Relaxed structures: Ca3Pd

Films of Ca3Pd were cut with (010) or (100) faces. Each has the bulk's composition, and bare surfaces. The in-plane lattice was held at the bulk's, and all atoms relaxed.

Ca3Pd (Pnma), relaxed in r2SCAN:
{"group": "Pnma", "cell": {"a": 7.711, "b": 9.797, "c": 6.67}, "sites": [["Ca", "4c", 0.0426, 0.25, 0.1457], ["Ca", "8d", 0.17, 0.0676, 0.6654], ["Pd", "4c", 0.1224, 0.75, 0.4533]]}

Ca3Pd (Pnma), relaxed in PBEsol:
{"group": "Pnma", "cell": {"a": 7.657, "b": 9.599, "c": 6.539}, "sites": [["Ca", "4c", 0.0401, 0.25, 0.141], ["Ca", "8d", 0.171, 0.0658, 0.6621], ["Pd", "4c", 0.1226, 0.75, 0.4516]]}

The (010) surface of Ca3Pd (Pnma), 9.6 Å film, relaxed in r2SCAN:
16
Lattice="6.6698 0 0 0 7.711 0 0 0 21.3163" pbc="T T F"
Ca 1.21 2.619 6.556
Ca 2.125 6.475 6.556
Ca 4.418 3.524 8.052
Ca 5.587 7.38 8.052
Pd 2.935 0.962 8.376
Pd 0.4 4.817 8.376
Ca 1.089 2.525 10.085
Ca 2.246 6.38 10.085
Ca 4.424 1.331 11.231
Ca 5.581 5.186 11.231
Pd 6.27 2.894 12.94
Pd 3.735 6.749 12.94
Ca 1.083 0.331 13.265
Ca 2.252 4.187 13.265
Ca 4.545 1.236 14.76
Ca 5.46 5.092 14.76

The (010) surface of Ca3Pd (Pnma), 9.6 Å film, relaxed in PBEsol:
16
Lattice="6.5387 0 0 0 7.6565 0 0 0 21.3163" pbc="T T F"
Ca 1.163 2.592 6.593
Ca 2.106 6.42 6.593
Ca 4.3 3.513 8.109
Ca 5.508 7.341 8.109
Pd 2.85 0.947 8.394
Pd 0.419 4.776 8.394
Ca 1.047 2.501 10.095
Ca 2.223 6.329 10.095
Ca 4.316 1.327 11.221
Ca 5.492 5.156 11.221
Pd 6.12 2.881 12.923
Pd 3.688 6.709 12.923
Ca 1.03 0.315 13.208
Ca 2.239 4.143 13.208
Ca 4.432 1.236 14.723
Ca 5.376 5.064 14.723

The (100) surface of Ca3Pd (Pnma), 7.7 Å film, relaxed in r2SCAN:
16
Lattice="9.7967 0 0 0 6.6698 0 0 0 19.4691" pbc="T T F"
Ca 0 3.752 6.694
Ca 4.898 3.752 6.694
Ca 7.348 0.106 7.624
Ca 2.449 0.727 7.624
Pd 2.449 3.447 8.687
Pd 7.348 4.056 8.687
Ca 5.22 2.084 9.735
Ca 9.475 2.084 9.735
Ca 0.322 5.419 9.735
Ca 4.577 5.419 9.735
Pd 7.348 0.112 10.782
Pd 2.449 0.722 10.782
Ca 2.449 3.441 11.845
Ca 7.348 4.062 11.845
Ca 0 0.417 12.775
Ca 4.898 0.417 12.775

The (100) surface of Ca3Pd (Pnma), 7.7 Å film, relaxed in PBEsol:
16
Lattice="9.5987 0 0 0 6.5387 0 0 0 19.4691" pbc="T T F"
Ca 0 3.678 6.722
Ca 4.799 3.678 6.722
Ca 7.199 0.155 7.656
Ca 2.4 0.662 7.656
Pd 2.4 3.406 8.675
Pd 7.199 3.951 8.675
Ca 5.064 2.043 9.734
Ca 9.334 2.043 9.734
Ca 0.265 5.313 9.735
Ca 4.535 5.313 9.735
Pd 7.199 0.136 10.794
Pd 2.4 0.681 10.794
Ca 2.4 3.425 11.813
Ca 7.199 3.931 11.813
Ca 0 0.409 12.747
Ca 4.8 0.409 12.747
